Relaxed structures: Ba2ZrSnO6

In Ba2ZrSnO6, every Ba atom was replaced by Ca or Pb. Each began in the structure of Ba2ZrSnO6, and the atoms and the lattice relaxed within its symmetry.

Pb2ZrSnO6 (P4/mmm), held on the lattice of Ba2ZrSnO6, relaxed in PBEsol (VASP):
{"group": "P4/mmm", "cell": {"a": 4.175, "c": 8.279}, "sites": [["O", "2e", 0, 0.5, 0.5], ["O", "2f", 0, 0.5, 0], ["O", "2g", 0, 0, 0.2532], ["Pb", "2h", 0.5, 0.5, 0.2545], ["Sn", "1b", 0, 0, 0.5], ["Zr", "1a", 0, 0, 0]]}
